Relaxed structures: CaAgPb2

In CaAgPb2, a fraction x of the Ag atoms was replaced by Au. Every composition used one cell of 16 atoms with 4 of these sites, and the atoms and the lattice relaxed.

CaAgPb2 (P4/nmm), relaxed in r2SCAN:
{"group": "P4/nmm", "origin": 2, "cell": {"a": 4.68, "c": 9.708}, "sites": [["Ag", "2a", 0.25, 0.75, 0], ["Ca", "2c", 0.25, 0.25, 0.7723], ["Pb", "2b", 0.25, 0.75, 0.5], ["Pb", "2c", 0.25, 0.25, 0.192]]}

CaAgPb2 (P4/nmm), relaxed in PBEsol:
{"group": "P4/nmm", "origin": 2, "cell": {"a": 4.647, "c": 9.508}, "sites": [["Ag", "2a", 0.25, 0.75, 0], ["Ca", "2c", 0.25, 0.25, 0.2253], ["Pb", "2b", 0.25, 0.75, 0.5], ["Pb", "2c", 0.25, 0.25, 0.8048]]}

Ca4Ag3AuPb8 (I-42m), relaxed in PBEsol:
{"group": "I-42m", "cell": {"a": 6.588, "c": 18.9}, "sites": [["Ag", "2b", 0, 0, 0.5], ["Ag", "4c", 0, 0.5, 0], ["Au", "2a", 0, 0, 0], ["Ca", "8i", 0.2444, 0.2444, 0.8886], ["Pb", "4d", 0, 0.5, 0.25], ["Pb", "4e", 0, 0, 0.252], ["Pb", "8i", 0.2473, 0.2473, 0.5981]]}

Ca2AgAuPb4 (P-4m2), relaxed in r2SCAN:
{"group": "P-4m2", "cell": {"a": 4.7, "c": 9.583}, "sites": [["Ag", "1b", 0.5, 0.5, 0], ["Au", "1a", 0, 0, 0], ["Ca", "2g", 0, 0.5, 0.2221], ["Pb", "1c", 0.5, 0.5, 0.5], ["Pb", "1d", 0, 0, 0.5], ["Pb", "2g", 0, 0.5, 0.8058]]}

Ca2AgAuPb4 (P-4m2), relaxed in PBEsol:
{"group": "P-4m2", "cell": {"a": 4.665, "c": 9.408}, "sites": [["Ag", "1b", 0.5, 0.5, 0], ["Au", "1a", 0, 0, 0], ["Ca", "2g", 0, 0.5, 0.2204], ["Pb", "1c", 0.5, 0.5, 0.5], ["Pb", "1d", 0, 0, 0.5], ["Pb", "2g", 0, 0.5, 0.8027]]}

Ca4AgAu3Pb8 (I-42m), relaxed in PBEsol:
{"group": "I-42m", "cell": {"a": 6.631, "c": 18.647}, "sites": [["Ag", "2b", 0, 0, 0.5], ["Au", "2a", 0, 0, 0], ["Au", "4c", 0, 0.5, 0], ["Ca", "8i", 0.2445, 0.2445, 0.1086], ["Pb", "4d", 0, 0.5, 0.25], ["Pb", "4e", 0, 0, 0.2519], ["Pb", "8i", 0.2474, 0.2474, 0.4007]]}

CaAuPb2 (P4/nmm), relaxed in r2SCAN:
{"group": "P4/nmm", "origin": 2, "cell": {"a": 4.757, "c": 9.373}, "sites": [["Au", "2a", 0.25, 0.75, 0], ["Ca", "2c", 0.25, 0.25, 0.7855], ["Pb", "2b", 0.25, 0.75, 0.5], ["Pb", "2c", 0.25, 0.25, 0.1977]]}

CaAuPb2 (P4/nmm), relaxed in PBEsol:
{"group": "P4/nmm", "origin": 2, "cell": {"a": 4.714, "c": 9.233}, "sites": [["Au", "2a", 0.25, 0.75, 0], ["Ca", "2c", 0.25, 0.25, 0.214], ["Pb", "2b", 0.25, 0.75, 0.5], ["Pb", "2c", 0.25, 0.25, 0.7997]]}
